Relaxed structures from a DFT study of interstitial Zn in CdS (F-43m)

They can include metastable forms and reference structures, such as a clean host or a free molecule. Learned potentials proposed many of the starting structures, and made any amorphous part.

A periodic cell (Cd27S27Zn, charge +2), relaxed in r2SCAN:
55
Lattice="-8.8163 0 8.8163 0 8.8163 8.8163 -8.8163 8.8163 0" pbc="T T T"
Cd -0.086 0.108 0.084
Cd -2.918 2.928 0.05
Cd -5.902 5.891 0.21
Cd -2.88 0.099 2.879
Cd -0.055 2.923 2.912
Cd -5.896 2.962 2.974
Cd -8.811 5.901 2.965
Cd -2.971 5.878 2.973
Cd -5.896 8.808 2.972
S -4.421 4.404 4.426
S -7.353 7.345 4.428
S -10.288 10.298 4.446
Cd -5.901 0.209 5.901
Cd -8.813 2.972 5.887
Cd -2.972 2.96 5.898
Cd -11.569 5.899 5.885
Cd -5.884 5.883 5.884
Cd -0.211 5.889 5.901
Cd -8.811 8.809 5.884
Cd -2.972 8.81 5.895
Cd -5.892 11.57 5.891
S -7.347 4.407 7.35
S -4.424 7.346 7.354
S -10.267 7.374 7.392
S -13.212 10.305 7.397
S -7.384 10.264 7.386
S -10.321 13.199 7.391
Cd -5.887 2.972 8.815
Cd -8.797 5.876 8.802
Cd -2.965 5.901 8.813
Cd -11.754 8.829 8.847
Cd -5.883 8.809 8.811
Cd -8.839 11.75 8.841
S -10.294 4.439 10.295
S -13.211 7.372 10.327
S -7.385 7.376 10.272
S -16.149 10.301 10.309
S -10.297 10.285 10.3
S -4.444 10.3 10.29
S -13.206 13.21 10.281
S -7.386 13.2 10.323
S -10.295 16.155 10.298
Cd -5.884 5.897 11.575
Cd -8.844 8.831 11.754
Cd -11.756 11.755 11.756
S -10.323 7.374 13.213
S -13.211 10.268 13.213
S -7.394 10.307 13.213
S -10.277 13.209 13.208
S -16.092 13.308 13.321
S -13.308 16.083 13.314
Zn -14.71 14.716 14.71
S -13.317 13.309 16.092
S -16.102 16.08 16.103
S -10.307 10.304 16.15

A periodic cell (Cd27S27Zn), relaxed in r2SCAN:
55
Lattice="-8.8163 0 8.8163 0 8.8163 8.8163 -8.8163 8.8163 0" pbc="T T T"
Cd -2.965 2.971 0.024
Cd -5.924 5.932 0.047
Cd -2.93 0.082 2.929
Cd -8.8 5.941 2.925
Cd -5.892 2.972 2.954
Cd -0.034 2.965 2.959
Cd -2.959 5.91 2.959
S -4.422 4.426 4.427
S -7.344 7.381 4.417
S -10.291 10.306 4.444
Cd -5.915 0.087 5.914
Cd -8.821 2.985 5.878
Cd -2.954 2.97 5.895
Cd -5.886 5.915 5.888
Cd -0.05 5.93 5.92
Cd -8.887 8.774 5.867
Cd -6.099 11.684 6.085
S -4.413 7.383 7.345
S -7.353 4.435 7.352
S -10.316 7.283 7.357
S -13.222 10.311 7.375
S -10.294 13.228 7.371
S -7.443 10.149 7.456
Cd -8.827 0.066 8.82
Cd -5.885 2.978 8.813
Cd -8.823 5.862 8.846
Cd -2.922 5.941 8.795
Cd -11.805 8.778 8.783
Cd -8.831 11.787 8.834
Cd -5.863 8.765 8.897
S -10.213 10.151 10.225
S -13.168 13.222 10.212
S -10.313 4.426 10.311
S -7.325 7.266 10.345
S -13.249 7.375 10.32
S -16.175 10.335 10.297
S -4.439 10.31 10.292
S -7.369 13.232 10.299
S -10.286 16.214 10.288
Cd -11.575 11.701 11.562
Cd -8.77 8.77 11.806
Cd -14.713 8.876 11.765
Cd -14.649 14.706 11.834
S -10.318 7.376 13.249
S -13.24 10.336 13.236
S -7.372 10.315 13.226
S -10.23 13.232 13.173
S -13.233 16.34 13.246
Zn -13.214 12.962 13.267
S -16.265 13.21 13.31
Cd -11.768 8.881 14.706
Cd -11.809 14.749 14.68
S -10.299 10.338 16.172
S -16.184 16.205 16.183
S -13.309 13.22 16.253

A periodic cell (Cd27S27Zn, charge +1, atomic moments summing to 0.6 μB), relaxed in r2SCAN:
55
Lattice="-8.8163 0 8.8163 0 8.8163 8.8163 -8.8163 8.8163 0" pbc="T T T"
Cd -2.964 2.972 0.016
Cd -5.92 5.926 0.024
Cd -2.935 0.071 2.936
Cd -8.82 5.935 2.928
Cd -5.893 2.977 2.957
Cd -0.025 2.969 2.962
Cd -2.966 5.908 2.966
S -4.424 4.426 4.427
S -7.345 7.376 4.409
S -10.296 10.315 4.438
Cd -8.881 8.783 5.847
Cd -5.91 0.071 5.908
Cd -8.83 2.981 5.881
Cd -2.956 2.975 5.894
Cd -5.883 5.915 5.88
Cd -0.029 5.923 5.916
Cd -11.757 5.984 5.911
Cd -6.131 11.649 6.115
S -7.348 4.431 7.345
S -4.407 7.376 7.344
S -10.286 7.318 7.384
S -13.23 10.316 7.369
S -10.296 13.239 7.367
S -7.458 10.141 7.47
Cd -8.827 0.052 8.825
Cd -5.886 2.979 8.822
Cd -8.824 5.833 8.846
Cd -2.928 5.934 8.814
Cd -11.826 8.784 8.79
Cd -8.831 11.807 8.835
Cd -5.841 8.776 8.889
S -10.195 10.141 10.207
S -10.319 4.423 10.317
S -7.353 7.303 10.314
S -13.257 7.368 10.319
S -16.183 10.339 10.293
S -4.433 10.318 10.298
S -13.184 13.22 10.313
S -7.365 13.243 10.301
S -10.295 16.209 10.295
Cd -11.544 11.656 11.53
Cd -14.727 8.882 11.75
Cd -5.882 5.945 11.781
Cd -8.778 8.776 11.828
S -7.368 10.319 13.233
S -13.238 10.407 13.238
S -10.329 13.226 13.189
S -13.233 16.252 13.244
S -10.319 7.37 13.257
Zn -13.204 12.92 13.275
S -16.163 13.214 13.291
Cd -11.753 8.884 14.722
S -13.289 13.219 16.15
S -10.293 10.338 16.181
S -16.181 16.202 16.178

A periodic cell (Cd27S27Zn), relaxed in r2SCAN:
55
Lattice="-8.8163 0 8.8163 0 8.8163 8.8163 -8.8163 8.8163 0" pbc="T T T"
Cd -2.939 2.937 0.006
Cd -5.891 5.892 0.016
Cd -2.93 0.013 2.935
Cd -5.875 2.944 2.943
Cd -0.004 2.938 2.942
Cd -8.795 5.893 2.925
Cd -5.881 8.813 2.935
S -4.407 4.409 4.409
S -7.341 7.343 4.41
S -10.288 10.287 4.411
Cd -8.828 8.809 5.837
Cd -5.881 0.017 5.885
Cd -8.808 2.94 5.878
Cd -2.942 2.945 5.874
Cd -11.684 5.933 5.943
Cd -5.877 5.881 5.878
Cd -0.014 5.892 5.892
Cd -2.932 8.812 5.883
Cd -5.973 11.654 5.977
S -7.343 4.404 7.347
S -4.406 7.341 7.345
S -13.222 10.287 7.344
S -10.289 13.22 7.342
S -10.258 7.362 7.381
S -7.398 10.222 7.4
Cd -8.815 0.013 8.817
Cd -5.876 2.941 8.811
Cd -8.817 5.838 8.818
Cd -2.923 5.893 8.799
Cd -11.797 8.816 8.812
Cd -5.833 8.812 8.826
Cd -8.82 11.801 8.821
S -10.249 10.236 10.25
S -13.201 13.221 10.232
S -10.287 4.399 10.29
S -13.224 7.341 10.292
S -7.381 7.367 10.257
S -16.16 10.285 10.288
S -4.406 10.285 10.293
S -7.34 13.218 10.292
S -10.277 16.165 10.283
Cd -5.945 5.949 11.687
Cd -11.674 11.682 11.677
Cd -11.754 5.881 11.755
Cd -8.814 8.82 11.797
S -10.287 7.341 13.227
S -13.228 10.236 13.23
S -7.34 10.285 13.227
Zn -13.25 13.212 13.237
S -10.224 13.22 13.202
S -13.221 16.209 13.23
S -16.211 13.212 13.255
S -10.284 10.284 16.162
S -13.251 13.212 16.219
S -16.165 16.167 16.168

A periodic cell (Cd27S27Zn), relaxed in r2SCAN:
55
Lattice="-8.8163 0 8.8163 0 8.8163 8.8163 -8.8163 8.8163 0" pbc="T T T"
Cd -8.801 8.833 0.031
Cd -3.001 0.04 3.032
Cd -5.789 2.869 2.976
Cd -2.947 5.893 2.969
Cd -5.902 8.828 2.954
Cd -8.811 11.791 2.98
Zn -10.035 7.268 4.221
S -4.423 4.415 4.428
S -7.361 7.287 4.353
S -10.285 10.391 4.474
Cd -5.942 0.052 5.946
Cd -8.815 2.943 5.894
Cd -2.964 3.001 5.934
Cd -5.904 5.883 5.892
Cd -11.735 5.962 5.885
Cd -2.937 8.817 5.895
Cd -8.819 14.71 5.905
Cd -8.857 8.866 6.017
S -7.272 10.255 7.344
S -7.37 4.42 7.374
S -4.396 7.318 7.354
S -13.246 10.314 7.39
S -10.269 13.233 7.391
S -10.314 7.368 7.531
Cd -14.598 5.902 8.742
Cd -11.701 2.952 8.818
Cd -5.891 2.983 8.848
Cd -5.845 8.778 8.84
Cd -8.825 11.686 8.762
Cd -8.816 5.875 8.89
Cd -11.816 8.863 8.902
Cd -11.746 14.703 8.853
S -7.152 13.046 10.125
S -10.297 4.404 10.332
S -13.251 7.336 10.328
S -7.338 7.36 10.312
S -4.343 10.247 10.27
S -16.169 10.31 10.316
S -10.274 10.299 10.307
S -13.231 13.241 10.322
S -10.2 16.104 10.303
Cd -8.603 14.409 11.533
Cd -5.913 5.882 11.789
Cd -8.817 8.83 11.772
Cd -11.768 11.752 11.763
S -10.279 7.346 13.242
S -13.219 10.262 13.23
S -7.349 10.303 13.228
S -10.228 13.178 13.175
S -16.161 13.223 13.275
S -13.371 16.185 13.287
Cd -14.652 11.772 14.681
S -13.138 13.215 16.121
S -10.269 10.267 16.175
S -16.171 16.153 16.206

A periodic cell (Cd64S64Zn, charge +2), relaxed in r2SCAN:
129
Lattice="-11.755 0 11.755 0 11.755 11.755 -11.755 11.755 0" pbc="T T T"
Cd -0.042 0.042 0.042
Cd -2.942 2.941 0.003
Cd -5.847 5.847 0.033
Cd -8.82 8.817 0.227
Cd -2.94 0.003 2.94
Cd -5.877 2.939 2.939
Cd -0.003 2.94 2.942
Cd -2.94 5.873 2.941
Cd -8.812 5.864 2.973
Cd -11.768 8.82 2.973
Cd -5.867 8.808 2.975
Cd -8.822 11.765 2.974
S -4.411 4.406 4.413
S -7.35 7.344 4.416
S -10.285 10.28 4.415
S -13.223 13.22 4.412
Cd -5.84 0.04 5.84
Cd -0.034 5.846 5.846
Cd -2.939 2.938 5.878
Cd -8.815 2.971 5.868
Cd -11.75 5.883 5.885
Cd -5.884 5.878 5.885
Cd -14.661 8.822 5.866
Cd -8.818 8.815 5.89
Cd -2.974 8.809 5.867
Cd -5.885 11.748 5.886
Cd -11.752 11.751 5.883
Cd -8.822 14.661 5.867
S -10.286 7.343 7.35
S -7.348 10.281 7.349
S -7.351 4.407 7.352
S -4.415 7.344 7.351
S -13.22 10.281 7.351
S -16.172 13.213 7.364
S -10.284 13.217 7.35
S -13.215 16.171 7.361
Cd -8.82 0.227 8.821
Cd -11.769 2.973 8.822
Cd -5.867 2.97 8.816
Cd -14.663 5.867 8.822
Cd -8.818 5.886 8.819
Cd -2.973 5.864 8.813
Cd -17.41 8.82 8.815
Cd -11.745 8.816 8.817
Cd -5.889 8.815 8.819
Cd -0.227 8.816 8.82
Cd -8.817 11.744 8.817
Cd -14.661 11.766 8.814
Cd -2.974 11.766 8.822
Cd -11.767 14.661 8.812
Cd -5.867 14.662 8.822
Cd -8.818 17.411 8.817
S -10.285 4.409 10.286
S -13.219 7.345 10.285
S -7.348 7.343 10.287
S -16.126 10.314 10.321
S -10.285 10.283 10.287
S -4.414 10.281 10.285
S -13.226 13.224 10.299
S -7.349 13.217 10.285
S -19.071 13.257 10.323
S -10.317 16.125 10.318
S -16.163 16.159 10.3
S -13.262 19.066 10.319
Cd -8.816 8.816 11.746
Cd -8.822 2.972 11.77
Cd -11.751 5.88 11.752
Cd -5.885 5.883 11.751
Cd -14.66 8.81 11.769
Cd -2.973 8.82 11.768
Cd -11.749 11.748 11.75
Cd -17.618 11.767 11.774
Cd -5.882 11.751 11.752
Cd -14.695 14.692 11.764
Cd -8.811 14.661 11.768
Cd -11.771 17.616 11.771
S -13.223 4.407 13.224
S -10.284 7.346 13.221
S -16.173 7.356 13.217
S -13.226 10.295 13.227
S -7.349 10.282 13.22
S -22.028 13.214 13.219
S -16.158 13.227 13.233
S -10.297 13.224 13.226
S -4.411 13.22 13.224
S -19.091 16.16 13.229
S -13.231 16.154 13.232
S -7.359 16.171 13.216
S -16.162 19.089 13.228
S -13.217 22.025 13.217
S -19.071 10.313 13.265
S -10.318 19.066 13.263
Cd -8.822 5.867 14.664
Cd -11.768 8.81 14.661
Cd -5.866 8.822 14.662
Cd -14.695 11.76 14.696
Cd -8.813 11.766 14.661
Cd -17.627 14.693 14.696
Cd -11.763 14.693 14.695
Cd -14.695 17.626 14.695
S -10.319 10.315 16.127
S -19.071 19.07 16.129
S -13.216 7.357 16.174
S -16.163 10.294 16.164
S -19.091 13.223 16.164
S -13.232 13.227 16.159
S -7.362 13.213 16.173
S -22.029 16.172 16.175
S -16.158 16.155 16.159
S -10.298 16.159 16.163
S -13.227 19.089 16.163
S -16.173 22.026 16.174
Cd -8.815 8.82 17.411
Cd -11.773 11.768 17.618
Cd -14.695 14.693 17.627
Cd -17.618 17.618 17.618
S -13.263 10.314 19.071
S -16.163 13.223 19.092
S -10.321 13.258 19.071
S -19.071 16.126 19.072
S -13.228 16.16 19.092
S -16.128 19.07 19.072
S -21.954 19.189 19.192
S -19.191 21.954 19.192
Zn -20.574 20.575 20.574
S -13.218 13.214 22.028
S -16.175 16.172 22.03
S -19.191 19.189 21.954
S -21.956 21.951 21.957

A periodic cell (Cd27S27Zn, charge +2), relaxed in HSE06:
55
Lattice="-8.8163 0 8.8163 0 8.8163 8.8163 -8.8163 8.8163 0" pbc="T T T"
Cd -2.921 2.93 0.047
Cd -0.078 0.097 0.076
Cd -5.902 5.893 0.217
Cd -2.892 0.087 2.891
Cd -0.052 2.924 2.916
Cd -5.888 2.962 2.969
Cd -8.816 5.9 2.962
Cd -2.967 5.878 2.969
Cd -5.896 8.812 2.968
S -4.419 4.405 4.424
S -7.356 7.347 4.423
S -10.29 10.294 4.435
Cd -5.896 0.218 5.898
Cd -8.815 2.966 5.891
Cd -2.967 2.96 5.891
Cd -11.566 5.899 5.878
Cd -5.886 5.886 5.887
Cd -0.218 5.891 5.902
Cd -8.813 8.812 5.885
Cd -2.967 8.813 5.895
Cd -5.89 11.565 5.888
S -7.353 4.409 7.357
S -4.419 7.347 7.358
S -10.273 7.373 7.386
S -13.206 10.304 7.393
S -7.381 10.267 7.385
S -10.323 13.199 7.39
Cd -5.89 2.965 8.816
Cd -8.806 5.881 8.809
Cd -2.963 5.899 8.817
Cd -11.754 8.83 8.847
Cd -5.883 8.812 8.813
Cd -8.84 11.752 8.841
S -10.296 4.426 10.297
S -13.213 7.37 10.326
S -7.381 7.373 10.277
S -16.162 10.298 10.31
S -10.3 10.29 10.302
S -4.432 10.296 10.291
S -13.208 13.205 10.275
S -7.386 13.2 10.325
S -10.295 16.168 10.298
Cd -5.876 5.897 11.57
Cd -8.845 8.831 11.754
Cd -11.758 11.758 11.758
S -10.323 7.371 13.214
S -13.211 10.267 13.213
S -7.388 10.305 13.208
S -10.272 13.205 13.21
S -16.092 13.313 13.323
S -13.321 16.092 13.326
Zn -14.709 14.715 14.709
S -13.32 13.313 16.093
S -16.094 16.084 16.096
S -10.308 10.3 16.164

A periodic cell (Cd27S27Zn), relaxed in HSE06:
55
Lattice="-8.8163 0 8.8163 0 8.8163 8.8163 -8.8163 8.8163 0" pbc="T T T"
Cd -2.969 2.975 0.021
Cd -5.924 5.931 0.043
Cd -2.934 0.078 2.934
Cd -8.803 5.938 2.924
Cd -5.893 2.969 2.953
Cd -0.03 2.971 2.965
Cd -2.96 5.909 2.96
S -4.422 4.423 4.426
S -7.344 7.378 4.413
S -10.292 10.308 4.439
Cd -5.912 0.081 5.911
Cd -8.825 2.985 5.875
Cd -2.952 2.968 5.895
Cd -11.801 5.942 5.87
Cd -5.885 5.913 5.887
Cd -0.045 5.928 5.92
Cd -8.884 8.778 5.864
Cd -6.107 11.68 6.094
S -7.351 4.429 7.35
S -4.409 7.379 7.345
S -10.307 7.296 7.363
S -13.226 10.31 7.373
S -10.293 13.231 7.37
S -7.446 10.15 7.459
Cd -8.83 0.065 8.824
Cd -5.881 2.979 8.816
Cd -8.824 5.857 8.845
Cd -2.922 5.936 8.798
Cd -11.805 8.782 8.786
Cd -8.831 11.788 8.834
Cd -5.859 8.77 8.894
S -10.209 10.154 10.222
S -13.162 13.219 10.218
S -10.315 4.42 10.313
S -7.334 7.281 10.334
S -13.253 7.372 10.319
S -16.179 10.338 10.297
S -4.433 10.311 10.294
S -7.368 13.235 10.298
S -10.289 16.213 10.289
Cd -11.568 11.694 11.554
Cd -8.773 8.773 11.808
Cd -14.716 8.877 11.762
Cd -14.656 14.719 11.826
S -13.242 10.332 13.237
S -7.371 10.315 13.231
S -10.234 13.229 13.167
S -13.232 16.332 13.248
S -10.318 7.374 13.254
Zn -13.215 12.959 13.267
S -16.257 13.209 13.316
Cd -11.767 8.881 14.709
S -10.299 10.34 16.175
S -13.314 13.219 16.248
S -16.186 16.207 16.184

A periodic cell (Cd27S27Zn, charge +1, net moment 1 μB), relaxed in HSE06:
55
Lattice="-8.8163 0 8.8163 0 8.8163 8.8163 -8.8163 8.8163 0" pbc="T T T"
Cd -0.045 0.056 0.044
Cd -2.924 2.933 0.041
Cd -5.901 5.89 0.197
Cd -2.917 0.058 2.917
Cd -0.042 2.93 2.923
Cd -5.884 2.956 2.967
Cd -8.824 5.913 2.953
Cd -2.967 5.874 2.97
Cd -5.911 8.82 2.958
S -4.424 4.409 4.428
S -7.356 7.348 4.425
S -10.292 10.301 4.436
Cd -5.893 0.181 5.894
Cd -8.817 2.964 5.899
Cd -2.964 2.955 5.886
Cd -11.582 5.897 5.881
Cd -5.886 5.89 5.886
Cd -0.196 5.887 5.899
Cd -8.822 8.818 5.874
Cd -2.958 8.819 5.909
Cd -5.891 11.573 5.89
S -7.35 4.416 7.352
S -4.423 7.348 7.357
S -10.271 7.375 7.388
S -13.214 10.306 7.389
S -7.384 10.26 7.387
S -10.325 13.203 7.389
Cd -5.899 2.964 8.818
Cd -8.809 5.876 8.814
Cd -2.955 5.911 8.825
Cd -11.76 8.832 8.843
Cd -5.873 8.817 8.822
Cd -8.837 11.758 8.838
S -10.297 4.439 10.298
S -13.214 7.372 10.327
S -7.382 7.376 10.277
S -16.162 10.302 10.302
S -10.298 10.29 10.301
S -4.434 10.302 10.294
S -13.21 13.208 10.274
S -7.385 13.203 10.328
S -10.296 16.171 10.297
Cd -5.88 5.895 11.589
Cd -8.842 8.834 11.76
Cd -11.761 11.76 11.761
S -10.321 7.373 13.216
S -13.211 10.26 13.212
S -7.385 10.307 13.216
S -10.27 13.208 13.211
S -16.098 13.296 13.314
S -13.294 16.103 13.3
Zn -14.708 14.723 14.706
S -13.311 13.298 16.1
S -16.116 16.095 16.118
S -10.301 10.303 16.162

A periodic cell (Cd27S27Zn, charge +1, net moment 1 μB), relaxed in HSE06:
55
Lattice="-8.8163 0 8.8163 0 8.8163 8.8163 -8.8163 8.8163 0" pbc="T T T"
Cd -2.962 2.974 0.017
Cd -5.917 5.925 0.022
Cd -2.937 0.075 2.936
Cd -8.824 5.931 2.93
Cd -5.892 2.976 2.956
Cd -0.025 2.972 2.96
Cd -2.966 5.907 2.964
S -4.423 4.425 4.427
S -7.346 7.375 4.407
S -10.293 10.315 4.436
Cd -8.88 8.784 5.849
Cd -5.91 0.075 5.908
Cd -8.83 2.981 5.884
Cd -2.956 2.974 5.893
Cd -5.883 5.913 5.882
Cd -0.028 5.923 5.913
Cd -11.751 6 5.915
Cd -6.146 11.646 6.126
S -7.348 4.429 7.346
S -4.406 7.376 7.345
S -10.281 7.325 7.388
S -13.23 10.315 7.372
S -10.295 13.239 7.368
S -7.465 10.135 7.478
Cd -8.829 0.052 8.827
Cd -5.887 2.979 8.821
Cd -8.823 5.841 8.845
Cd -2.931 5.929 8.816
Cd -11.821 8.785 8.788
Cd -8.832 11.804 8.834
Cd -5.843 8.776 8.89
S -10.188 10.134 10.2
S -10.318 4.423 10.316
S -7.356 7.308 10.309
S -13.258 7.37 10.319
S -16.18 10.341 10.295
S -4.431 10.319 10.295
S -13.186 13.216 10.314
S -7.366 13.243 10.299
S -10.299 16.206 10.297
Cd -11.533 11.653 11.516
Cd -14.73 8.88 11.749
Cd -5.886 5.956 11.777
Cd -8.776 8.775 11.823
S -7.371 10.32 13.233
S -13.237 10.407 13.239
S -10.332 13.22 13.193
S -13.233 16.26 13.245
S -10.319 7.371 13.257
Zn -13.201 12.907 13.278
S -16.162 13.211 13.291
Cd -11.752 8.881 14.725
S -13.287 13.215 16.147
S -10.297 10.34 16.179
S -16.179 16.201 16.177

A periodic cell (Cd27S27Zn, charge +2), relaxed in DD-RSH-CAM:
55
Lattice="-8.8163 0 8.8163 0 8.8163 8.8163 -8.8163 8.8163 0" pbc="T T T"
Cd -2.925 2.933 0.043
Cd -0.071 0.09 0.07
Cd -5.901 5.892 0.219
Cd -2.898 0.08 2.897
Cd -0.047 2.928 2.92
Cd -5.887 2.96 2.967
Cd -8.818 5.9 2.961
Cd -2.966 5.877 2.967
Cd -5.896 8.813 2.966
S -4.419 4.405 4.424
S -7.356 7.347 4.423
S -10.29 10.294 4.432
Cd -5.896 0.22 5.898
Cd -8.816 2.965 5.891
Cd -2.966 2.958 5.891
Cd -11.565 5.898 5.878
Cd -5.886 5.886 5.887
Cd -0.22 5.89 5.901
Cd -8.814 8.813 5.884
Cd -2.966 8.814 5.896
Cd -5.89 11.565 5.888
S -7.353 4.409 7.357
S -4.419 7.348 7.359
S -10.272 7.374 7.386
S -13.205 10.306 7.394
S -7.382 10.266 7.386
S -10.324 13.199 7.391
Cd -5.89 2.964 8.818
Cd -8.808 5.88 8.81
Cd -2.961 5.9 8.819
Cd -11.753 8.83 8.848
Cd -5.882 8.812 8.814
Cd -8.841 11.751 8.842
S -10.296 4.423 10.297
S -13.212 7.371 10.327
S -7.382 7.375 10.276
S -16.165 10.298 10.309
S -10.3 10.29 10.302
S -4.429 10.296 10.291
S -13.207 13.204 10.274
S -7.387 13.199 10.327
S -10.295 16.172 10.298
Cd -5.876 5.897 11.569
Cd -8.846 8.831 11.753
Cd -11.757 11.758 11.758
S -10.324 7.372 13.214
S -13.21 10.266 13.212
S -7.389 10.307 13.207
S -10.271 13.204 13.21
S -16.093 13.313 13.321
S -13.32 16.096 13.325
Zn -14.709 14.715 14.709
S -13.318 13.313 16.095
S -16.096 16.086 16.098
S -10.308 10.3 16.167

A periodic cell (Cd27S27Zn, charge +1, net moment 1 μB), relaxed in DD-RSH-CAM:
55
Lattice="-8.8163 0 8.8163 0 8.8163 8.8163 -8.8163 8.8163 0" pbc="T T T"
Cd -2.965 2.977 0.014
Cd -5.913 5.921 0.019
Cd -2.937 0.074 2.937
Cd -8.828 5.927 2.934
Cd -5.892 2.975 2.956
Cd -0.022 2.974 2.962
Cd -2.966 5.907 2.965
S -4.423 4.426 4.427
S -7.346 7.375 4.405
S -10.292 10.317 4.434
Cd -8.88 8.784 5.847
Cd -5.909 0.074 5.908
Cd -8.833 2.983 5.882
Cd -2.956 2.973 5.894
Cd -5.883 5.913 5.882
Cd -0.025 5.92 5.91
Cd -11.741 6.013 5.925
Cd -6.153 11.631 6.133
S -7.348 4.428 7.345
S -4.404 7.376 7.344
S -10.271 7.334 7.397
S -13.232 10.317 7.373
S -10.295 13.241 7.368
S -7.475 10.125 7.488
Cd -8.829 0.052 8.827
Cd -5.884 2.981 8.824
Cd -8.823 5.837 8.845
Cd -2.934 5.926 8.82
Cd -11.823 8.784 8.788
Cd -8.832 11.805 8.834
Cd -5.841 8.775 8.89
S -10.178 10.124 10.19
S -10.32 4.422 10.317
S -7.366 7.317 10.3
S -13.26 7.37 10.319
S -16.18 10.342 10.296
S -4.43 10.321 10.294
S -13.185 13.214 10.328
S -7.366 13.245 10.299
S -10.299 16.205 10.297
Cd -11.526 11.639 11.509
Cd -5.896 5.969 11.767
Cd -8.776 8.775 11.825
Cd -14.728 8.882 11.751
S -7.371 10.322 13.235
S -13.237 10.416 13.239
S -10.347 13.219 13.192
S -13.233 16.256 13.245
S -10.32 7.37 13.259
Zn -13.201 12.913 13.278
S -16.148 13.209 13.292
Cd -11.754 8.883 14.723
S -13.288 13.213 16.132
S -10.298 10.342 16.178
S -16.179 16.2 16.177

A periodic cell (Cd27S27Zn), relaxed in DD-RSH-CAM:
55
Lattice="-8.8163 0 8.8163 0 8.8163 8.8163 -8.8163 8.8163 0" pbc="T T T"
Cd -2.971 2.977 0.019
Cd -5.922 5.928 0.041
Cd -2.933 0.078 2.934
Cd -8.805 5.936 2.926
Cd -5.893 2.969 2.953
Cd -0.028 2.972 2.967
Cd -2.96 5.908 2.96
S -4.422 4.423 4.426
S -7.343 7.379 4.412
S -10.291 10.31 4.438
Cd -5.912 0.081 5.911
Cd -8.826 2.987 5.874
Cd -2.952 2.968 5.895
Cd -5.885 5.912 5.886
Cd -0.043 5.926 5.918
Cd -11.794 5.954 5.878
Cd -8.884 8.778 5.862
Cd -6.116 11.667 6.103
S -7.35 4.428 7.349
S -4.408 7.38 7.344
S -10.3 7.303 7.37
S -13.227 10.312 7.373
S -10.293 13.233 7.37
S -7.456 10.139 7.469
Cd -8.83 0.065 8.824
Cd -5.879 2.98 8.818
Cd -8.824 5.854 8.845
Cd -2.924 5.934 8.8
Cd -11.807 8.781 8.786
Cd -8.831 11.789 8.834
Cd -5.856 8.769 8.894
S -10.199 10.143 10.212
S -13.161 13.217 10.229
S -10.316 4.419 10.314
S -7.34 7.287 10.327
S -13.255 7.373 10.32
S -16.178 10.34 10.297
S -4.432 10.313 10.293
S -7.367 13.236 10.299
S -10.289 16.213 10.289
Cd -11.559 11.681 11.546
Cd -8.773 8.772 11.81
Cd -14.715 8.879 11.763
Cd -14.663 14.73 11.819
S -13.242 10.342 13.237
S -7.371 10.317 13.232
S -10.246 13.228 13.166
S -13.232 16.333 13.248
S -10.319 7.374 13.255
Zn -13.215 12.959 13.268
S -16.247 13.207 13.317
Cd -11.767 8.882 14.708
S -10.299 10.342 16.174
S -13.315 13.217 16.236
S -16.186 16.207 16.184

A periodic cell (Cd27S27Zn, charge +1, net moment 1 μB), relaxed in DD-RSH-CAM:
55
Lattice="-8.8163 0 8.8163 0 8.8163 8.8163 -8.8163 8.8163 0" pbc="T T T"
Cd -0.045 0.056 0.044
Cd -2.924 2.933 0.041
Cd -5.901 5.89 0.197
Cd -2.917 0.058 2.917
Cd -0.042 2.93 2.923
Cd -5.884 2.956 2.967
Cd -8.824 5.913 2.953
Cd -2.967 5.874 2.97
Cd -5.911 8.82 2.958
S -4.424 4.409 4.428
S -7.356 7.348 4.425
S -10.292 10.301 4.436
Cd -5.893 0.181 5.894
Cd -8.817 2.964 5.899
Cd -2.964 2.955 5.886
Cd -11.582 5.897 5.881
Cd -5.886 5.89 5.886
Cd -0.196 5.887 5.899
Cd -8.822 8.818 5.874
Cd -2.958 8.819 5.909
Cd -5.891 11.573 5.89
S -7.35 4.416 7.352
S -4.423 7.348 7.357
S -10.271 7.375 7.388
S -13.214 10.306 7.389
S -7.384 10.26 7.387
S -10.325 13.203 7.389
Cd -5.899 2.964 8.818
Cd -8.809 5.876 8.814
Cd -2.955 5.911 8.825
Cd -11.76 8.832 8.843
Cd -5.873 8.817 8.822
Cd -8.837 11.758 8.838
S -10.297 4.439 10.298
S -13.214 7.372 10.327
S -7.382 7.376 10.277
S -16.162 10.302 10.302
S -10.298 10.29 10.301
S -4.434 10.302 10.294
S -13.21 13.208 10.274
S -7.385 13.203 10.328
S -10.296 16.171 10.297
Cd -5.88 5.895 11.589
Cd -8.842 8.834 11.76
Cd -11.761 11.76 11.761
S -10.321 7.373 13.216
S -13.211 10.26 13.212
S -7.385 10.307 13.216
S -10.27 13.208 13.211
S -16.098 13.296 13.314
S -13.294 16.103 13.3
Zn -14.708 14.723 14.706
S -13.311 13.298 16.1
S -16.116 16.095 16.118
S -10.301 10.303 16.162
